Relaxed structures: GaAs

In GaAs, one Ga atom in 18 was replaced by Fe or Cd. All runs used one cell of 36 atoms, in which the atoms and the lattice relaxed.

Fe substituting for Ga in GaAs (P3m1), 1 in 18, spin-polarized, relaxed in PBE (GPAW):
{"group": "R3m", "cell": {"a": 12.182, "c": 20.048}, "sites": [["As", "3a", 0, 0, 0.3237], ["As", "3a", 0, 0, 0.6527], ["As", "3a", 0, 0, 0.9864], ["As", "9b", 0.108, 0.216, 0.4851], ["As", "9b", 0.1108, 0.5554, 0.8197], ["As", "9b", 0.1109, 0.2219, 0.82], ["As", "18c", 0.0004, 0.3334, 0.3197], ["Fe", "3a", 0, 0, 0.4445], ["Ga", "3a", 0, 0, 0.1111], ["Ga", "3a", 0, 0, 0.7774], ["Ga", "9b", 0.1102, 0.2204, 0.2779], ["Ga", "9b", 0.1108, 0.5554, 0.2768], ["Ga", "9b", 0.1108, 0.5554, 0.6115], ["Ga", "18c", 0.0003, 0.3346, 0.1114]]}

Cd substituting for Ga in GaAs (P3m1), 1 in 18, relaxed in PBE (GPAW):
{"group": "R3m", "cell": {"a": 12.233, "c": 20.153}, "sites": [["As", "3a", 0, 0, 0.3198], ["As", "3a", 0, 0, 0.6475], ["As", "3a", 0, 0, 0.9857], ["As", "9b", 0.1031, 0.5515, 0.4892], ["As", "9b", 0.1093, 0.5546, 0.1514], ["As", "9b", 0.1111, 0.5555, 0.82], ["As", "18c", 0.0004, 0.3321, 0.6537], ["Cd", "3a", 0, 0, 0.7767], ["Ga", "3a", 0, 0, 0.1106], ["Ga", "3a", 0, 0, 0.4447], ["Ga", "9b", 0.1081, 0.5541, 0.612], ["Ga", "9b", 0.1107, 0.5553, 0.9449], ["Ga", "9b", 0.1108, 0.2216, 0.6089], ["Ga", "18c", 0.0022, 0.3342, 0.7783]]}
